Mo2TaNbAs6 (Cm)

Mo2TaNbAs6 was built from MoNbAs3 (C2/m; itself made from Mo2As3 by substitution) by replacing 50% of the Nb by Ta in an ordered pattern.

We optimised the atoms and lattice with plane-wave r2SCAN in our DFT code, keeping the symmetry. We then ran the hybrid HSE06 (our DFT code) on the result. For comparison we relaxed it with PBEsol (our DFT code) and the machine-learned potential MACE-MPA-0.

Computing times, on virtual CPUs of a shared Intel Xeon server
Method | k-points | One run
r2SCAN (our DFT code) | 9×9×9 | 4 min on 8 CPUs
r2SCAN (GPAW) | 9×9×9 | not given
PBEsol (our DFT code) | 9×9×9 | 4.2 min on 4 CPUs
HLE17 (VASP) | 9×9×9 | not given
HSE06 (our DFT code) | 9×9×9 | 8.5 min on 16 CPUs
MACE-MPA-0 | n/a | under 1 s on 1 CPU
One run is the wall time to compute the 10-atom cell from scratch, at fixed geometry with those k-points, plus any analysis of its bands, orbitals and charges, which differs between methods.

HSE06 tends to make a metal's bands too wide and its moments too large, so a GGA is often nearer to measurement. The density of states is a broadened average over interpolated bands, and can be 20% or more from the value at the Fermi level itself. The k-mesh alone can make changes of about 3% in the density of states, so its trend here is hardly resolved.

Method | Formation energy (eV/atom) | Volume per atom (Å³) | Bulk modulus (GPa) | Density of states within 0.4 eV of E_F (states/eV per atom)
r2SCAN | −0.370 | 18.47 | n/a | 0.44
HSE06 | n/a | n/a | n/a | 0.34
PBEsol | −0.355 | 17.75 | n/a | 0.45
MACE-MPA-0 | −0.344 | 18.29 | 124 | n/a

It has no band gap in r2SCAN. It has none in HSE06 either.

At 0 K, MACE-MPA-0 finds no imaginary vibration in a supercell of 80 atoms.

data_Mo2TaNbAs6
_symmetry_space_group_name_H-M 'Cm'
_symmetry_Int_Tables_number 8
_cell_length_a 13.917
_cell_length_b 3.308
_cell_length_c 10.031
_cell_angle_alpha 90
_cell_angle_beta 126.88
_cell_angle_gamma 90
loop_
_atom_site_label
_atom_site_fract_x
_atom_site_fract_y
_atom_site_fract_z
As1 0.8665 0 0.9621
As2 0.1336 0 0.0372
As3 0.5867 0 0.3114
As4 0.4131 0 0.6909
As5 0.8962 0 0.3698
As6 0.1039 0 0.629
Ta1 0.7525 0 0.6378
Nb1 0.2479 0 0.3627
Mo1 0.6488 0 0.8625
Mo2 0.351 0 0.1365